Relaxed structures: PdNi3Si2

In PdNi3Si2 at 3 GPa, every Ni atom was replaced by Co, Ru or Ir. Each began in the structure of PdNi3Si2, and the atoms and the lattice relaxed at 3 GPa within its symmetry.

PdCo3Si2 (P-3m1), at 3 GPa, spin-polarized, relaxed in PBE (GPAW):
{"group": "P-3m1", "cell": {"a": 3.931, "c": 5.17}, "sites": [["Co", "1a", 0, 0, 0], ["Co", "2d", "1/3", "2/3", 0.2525], ["Pd", "1b", 0, 0, 0.5], ["Si", "2d", "1/3", "2/3", 0.7932]]}

PdRu3Si2 (P-3m1), at 3 GPa, relaxed in PBE (GPAW):
{"group": "P-3m1", "cell": {"a": 4.179, "c": 5.267}, "sites": [["Pd", "1b", 0, 0, 0.5], ["Ru", "1a", 0, 0, 0], ["Ru", "2d", "1/3", "2/3", 0.2964], ["Si", "2d", "1/3", "2/3", 0.8157]]}

PdIr3Si2 (P-3m1), at 3 GPa, relaxed in PBE (GPAW):
{"group": "P-3m1", "cell": {"a": 4.164, "c": 5.564}, "sites": [["Ir", "1a", 0, 0, 0], ["Ir", "2d", "1/3", "2/3", 0.2601], ["Pd", "1b", 0, 0, 0.5], ["Si", "2d", "1/3", "2/3", 0.8011]]}
